Relaxed structures: BaSr3Cu4Sb4

In BaSr3Cu4Sb4, every Cu atom was replaced by Li, Ag or Au. Each began in the structure of BaSr3Cu4Sb4, and the atoms and the lattice relaxed within its symmetry.

BaSr3Cu4Sb4 (C2/m), relaxed in BLYP (SIESTA):
{"group": "C2/m", "cell": {"a": 20.152, "b": 4.673, "c": 8.092, "beta": 113.66}, "sites": [["Ba", "2d", 0, 0.5, 0.5], ["Cu", "4i", 0.1293, 0, 0.4614], ["Cu", "4i", 0.1297, 0.5, 0.9639], ["Sb", "4i", 0.1269, 0.5, 0.2909], ["Sb", "4i", 0.1285, 0, 0.7977], ["Sr", "2a", 0, 0, 0], ["Sr", "4i", 0.2497, 0.5, 0.7502]]}

BaSr3Li4Sb4 (C2/m), relaxed in PBEsol (our DFT code):
{"group": "C2/m", "cell": {"a": 18.803, "b": 4.794, "c": 8.303, "beta": 116.18}, "sites": [["Ba", "2a", 0, 0, 0], ["Li", "4i", 0.1338, 0, 0.468], ["Li", "4i", 0.1343, 0.5, 0.9666], ["Sb", "4i", 0.1286, 0, 0.7924], ["Sb", "4i", 0.1292, 0.5, 0.2988], ["Sr", "2d", 0, 0.5, 0.5], ["Sr", "4i", 0.2497, 0.5, 0.7481]]}

BaSr3Li4Sb4 (C2/m), relaxed in HSE06 (our DFT code):
{"group": "C2/m", "cell": {"a": 19.191, "b": 4.818, "c": 8.345, "beta": 115.75}, "sites": [["Ba", "2d", 0, 0.5, 0.5], ["Li", "4i", 0.1324, 0.5, 0.9667], ["Li", "4i", 0.1333, 0, 0.4654], ["Sb", "4i", 0.1283, 0.5, 0.2921], ["Sb", "4i", 0.1291, 0, 0.7986], ["Sr", "2a", 0, 0, 0], ["Sr", "4i", 0.2497, 0, 0.2477]]}

BaSr3Li4Sb4 (C2/m), relaxed in BLYP (SIESTA):
{"group": "C2/m", "cell": {"a": 19.672, "b": 4.897, "c": 8.481, "beta": 115.51}, "sites": [["Ba", "2a", 0, 0, 0], ["Li", "4i", 0.1319, 0, 0.4665], ["Li", "4i", 0.1333, 0.5, 0.9653], ["Sb", "4i", 0.1282, 0, 0.7918], ["Sb", "4i", 0.1292, 0.5, 0.2988], ["Sr", "2d", 0, 0.5, 0.5], ["Sr", "4i", 0.2495, 0.5, 0.7471]]}

BaSr3Ag4Sb4 (C2/m), relaxed in PBEsol (our DFT code):
{"group": "C2/m", "cell": {"a": 19.168, "b": 4.749, "c": 8.218, "beta": 115.37}, "sites": [["Ag", "4i", 0.1307, 0.5, 0.9646], ["Ag", "4i", 0.1309, 0, 0.4634], ["Ba", "2d", 0, 0.5, 0.5], ["Sb", "4i", 0.127, 0.5, 0.2918], ["Sb", "4i", 0.1275, 0, 0.7962], ["Sr", "2a", 0, 0, 0], ["Sr", "4i", 0.2499, 0, 0.249]]}

BaSr3Ag4Sb4 (C2/m), relaxed in HSE06 (our DFT code):
{"group": "C2/m", "cell": {"a": 19.535, "b": 4.813, "c": 8.335, "beta": 115.24}, "sites": [["Ag", "4i", 0.1303, 0, 0.4644], ["Ag", "4i", 0.1308, 0.5, 0.9633], ["Ba", "2a", 0, 0, 0], ["Sb", "4i", 0.1269, 0, 0.7917], ["Sb", "4i", 0.1277, 0.5, 0.2963], ["Sr", "2d", 0, 0.5, 0.5], ["Sr", "4i", 0.2498, 0.5, 0.7485]]}

BaSr3Ag4Sb4 (C2/m), relaxed in BLYP (SIESTA):
{"group": "C2/m", "cell": {"a": 20.118, "b": 4.945, "c": 8.565, "beta": 115.17}, "sites": [["Ag", "4i", 0.1308, 0.5, 0.965], ["Ag", "4i", 0.132, 0, 0.4642], ["Ba", "2d", 0, 0.5, 0.5], ["Sb", "4i", 0.1258, 0.5, 0.2904], ["Sb", "4i", 0.1275, 0, 0.7961], ["Sr", "2a", 0, 0, 0], ["Sr", "4i", 0.2496, 0, 0.2477]]}

BaSr3Au4Sb4 (C2/m), relaxed in PBEsol (our DFT code):
{"group": "C2/m", "cell": {"a": 19.331, "b": 4.704, "c": 8.137, "beta": 114.88}, "sites": [["Au", "4i", 0.1305, 0, 0.4645], ["Au", "4i", 0.1308, 0.5, 0.9632], ["Ba", "2a", 0, 0, 0], ["Sb", "4i", 0.1262, 0, 0.7912], ["Sb", "4i", 0.1269, 0.5, 0.2953], ["Sr", "2d", 0, 0.5, 0.5], ["Sr", "4i", 0.25, 0, 0.2504]]}

BaSr3Au4Sb4 (C2/m), relaxed in HSE06 (our DFT code):
{"group": "C2/m", "cell": {"a": 19.701, "b": 4.739, "c": 8.202, "beta": 114.58}, "sites": [["Au", "4i", 0.1302, 0.5, 0.9643], ["Au", "4i", 0.1306, 0, 0.463], ["Ba", "2d", 0, 0.5, 0.5], ["Sb", "4i", 0.1263, 0.5, 0.2912], ["Sb", "4i", 0.1271, 0, 0.7955], ["Sr", "2a", 0, 0, 0], ["Sr", "4i", 0.25, 0.5, 0.7506]]}

BaSr3Au4Sb4 (C2/m), relaxed in BLYP (SIESTA):
{"group": "C2/m", "cell": {"a": 20.201, "b": 4.915, "c": 8.507, "beta": 114.9}, "sites": [["Au", "4i", 0.1317, 0.5, 0.966], ["Au", "4i", 0.1323, 0, 0.4645], ["Ba", "2d", 0, 0.5, 0.5], ["Sb", "4i", 0.1248, 0.5, 0.2894], ["Sb", "4i", 0.1262, 0, 0.7949], ["Sr", "2a", 0, 0, 0], ["Sr", "4i", 0.2499, 0, 0.249]]}
